Relaxed structures: Cs2AgSbCl6

In Cs2AgSbCl6, a fraction x of the Cs atoms was replaced by K. Every composition used one cell of 10 atoms with 2 of these sites, and the atoms and the lattice relaxed.

Cs2AgSbCl6 (Fm-3m), relaxed in revPBE+D3(BJ) (SIESTA):
{"group": "Fm-3m", "cell": {"a": 10.792}, "sites": [["Ag", "4b", 0, 0, 0.5], ["Cl", "24e", 0, 0, 0.2482], ["Cs", "8c", 0.25, 0.25, 0.25], ["Sb", "4a", 0, 0, 0]]}

CsKAgSbCl6 (F-43m), unstable to distortion according to a learned potential, relaxed in revPBE+D3(BJ) (SIESTA):
{"group": "F-43m", "cell": {"a": 10.711}, "sites": [["Ag", "4b", 0, 0, 0.5], ["Cl", "24f", 0, 0, 0.249], ["Cs", "4d", 0.25, 0.25, 0.75], ["K", "4c", 0.25, 0.25, 0.25], ["Sb", "4a", 0, 0, 0]]}

K2AgSbCl6 (Fm-3m), unstable to distortion according to a learned potential, relaxed in PBE (VASP):
{"group": "Fm-3m", "cell": {"a": 10.691}, "sites": [["Ag", "4b", 0, 0, 0.5], ["Cl", "24e", 0, 0, 0.2483], ["K", "8c", 0.25, 0.25, 0.25], ["Sb", "4a", 0, 0, 0]]}

K2AgSbCl6 (Fm-3m), unstable to distortion according to a learned potential, relaxed in revPBE+D3(BJ) (SIESTA):
{"group": "Fm-3m", "cell": {"a": 10.629}, "sites": [["Ag", "4b", 0, 0, 0.5], ["Cl", "24e", 0, 0, 0.2497], ["K", "8c", 0.25, 0.25, 0.25], ["Sb", "4a", 0, 0, 0]]}
